YSc3C2 (R-3m)

YSc3C2 was modelled from Y2C (R-3m) by replacing 75% of the Y by Sc in an ordered pattern.

The geometry is from r2SCAN (our DFT code, 500 eV cutoff) under symmetry constraints. Values from the hybrid HSE06 (our DFT code) and PBEsol (our DFT code) follow a separate relaxation.

Computing times, on virtual CPUs of a shared AMD EPYC server
Method | k-points | One run
r2SCAN (our DFT code) | 5×5×5 | 35 s on 1 CPU
PBEsol (our DFT code) | 5×5×5 | 17 s on 1 CPU
SCAN (VASP) | 5×5×5 | not given
MS-B86bl (VASP) | 5×5×5 | not given
HSE06 (our DFT code) | 5×5×5 | 70 s on 4 CPUs
HSE12s (our DFT code) | 5×5×5 | 77 s on 4 CPUs
One run is the wall time to compute the 12-atom cell from scratch, at fixed geometry with those k-points, plus any analysis of its bands, orbitals and charges, which differs between methods.

The formation energy's elemental references include diamond-cubic C. HSE06 tends to make a metal's bands too wide and its moments too large, so a GGA is often nearer to measurement. The density of states is a broadened average over interpolated bands, and can be 20% or more from the value at the Fermi level itself.

The crystal is trigonal (R-3m). Its primitive cell in fractional coordinates:
a, b, c = 6.814, 6.814, 6.927 Å; α, β, γ = 119.46°, 119.46°, 60°
C 0 0 0
C 0 0.5 0
C 0.5 0 0
C 0.5 0.5 0
Sc 0.7384 0.7384 0.2084
Sc 0.7384 0.2316 0.2084
Sc 0.2316 0.7384 0.2084
Sc 0.7684 0.2616 0.7916
Sc 0.2616 0.2616 0.7916
Sc 0.2616 0.7684 0.7916
Y 0.2523 0.2523 0.2569
Y 0.7477 0.7477 0.7431

Formation energy (eV/atom): r2SCAN gives −0.579, HSE06 gives −0.556, PBEsol gives −0.444
Volume per atom (Å³): r2SCAN gives 19.11, HSE06 gives 18.96, PBEsol gives 18.55
Bulk modulus (GPa): HSE06 gives 84, PBEsol gives 75
Density of states within 0.4 eV of E_F (states/eV per atom): r2SCAN gives 0.67, HSE06 gives 0.42, PBEsol gives 0.80

It has no band gap in r2SCAN, and the states at the Fermi level are mainly Sc d and Y d. It has none in HSE06 or HSE12s either.

At 0 K, r2SCAN finds no imaginary vibration at the zone centre, though the machine-learned potential PET-MAD-S 1.6 finds it unstable against strain. Its r2SCAN energy of mixing from Y2C and Sc2C in the R-3m structure is +20 meV/atom.